Relaxed structures: PtZnAl2

In PtZnAl2, every Zn atom was replaced by Cu, Cd or In. Each began in the structure of PtZnAl2, and the atoms and the lattice relaxed within its symmetry.

PtCdAl2 (P-3m1), held on the lattice of PtZnAl2, relaxed in PBEsol (VASP):
{"group": "P-3m1", "cell": {"a": 3.97, "c": 5.069}, "sites": [["Al", "2d", "1/3", "2/3", 0.1826], ["Cd", "1b", 0, 0, 0.5], ["Pt", "1a", 0, 0, 0]]}
